Trigonal VMo3Se7Te from first principles

This crystal was modelled from NbW3Se7Te (P3m1; itself made from WSe2 by substitution) by replacing W by Mo, then replacing Nb by V.

The geometry is from r2SCAN+D3(BJ) (VASP, 500 eV cutoff) under symmetry constraints. Single-point runs followed with the hybrid HSE06+D3(BJ) (VASP).

Computing times, on virtual CPUs of a shared Intel Xeon server
Method | k-points | One run
r2SCAN+D3(BJ) (VASP) | 12×12×1 | not given
r2SCAN+D3(BJ) (GPAW) | 12×12×1 | 7.4 min on 8 CPUs
HSE06+D3(BJ) (VASP) | 12×12×1 | not given
One run is the wall time to compute the 12-atom cell from scratch, at fixed geometry with those k-points, plus any analysis of its bands, orbitals and charges, which differs between methods. HSE06+D3(BJ) (VASP) takes its exact exchange from every second k-point along each axis.

r2SCAN+D3(BJ) tends to overstate a metal's moments. HSE06+D3(BJ) tends to make a metal's bands too wide and its moments too large, so a GGA is often nearer to measurement. The density of states is a broadened average over interpolated bands, and can be 20% or more from the value at the Fermi level itself. The spins were started parallel, and another order may lie lower.

Property | Method and value
Formation energy (eV/atom) | r2SCAN+D3(BJ) gives −0.706
Spin moment per atom (μB) | r2SCAN+D3(BJ) gives 0.08, HSE06+D3(BJ) gives 0.09
Volume per atom (Å³) | r2SCAN+D3(BJ) gives 21.01
Density of states within 0.4 eV of E_F (states/eV per atom) | r2SCAN+D3(BJ) gives 0.16, HSE06+D3(BJ) gives 0.08

It has no band gap in r2SCAN+D3(BJ), and the states at the Fermi level are mainly V d and Mo d. It has none in HSE06+D3(BJ) either.

data_VMo3Se7Te
_symmetry_space_group_name_H-M 'P3m1'
_symmetry_Int_Tables_number 156
_cell_length_a 3.339
_cell_length_b 3.339
_cell_length_c 26.112
_cell_angle_alpha 90
_cell_angle_beta 90
_cell_angle_gamma 120
loop_
_atom_site_label
_atom_site_fract_x
_atom_site_fract_y
_atom_site_fract_z
Se1 0.3333 0.6667 0.4383
Se2 0.6667 0.3333 0.1899
Se3 0.3333 0.6667 0.3123
Se4 0.6667 0.3333 0.069
Se5 0.6667 0.3333 0.6862
Se6 0.3333 0.6667 0.8064
Se7 0.6667 0.3333 0.5602
V1 0.3333 0.6667 0.1295
Te1 0.3333 0.6667 0.941
Mo1 0.6667 0.3333 0.3753
Mo2 0.6667 0.3333 0.8687
Mo3 0.3333 0.6667 0.6232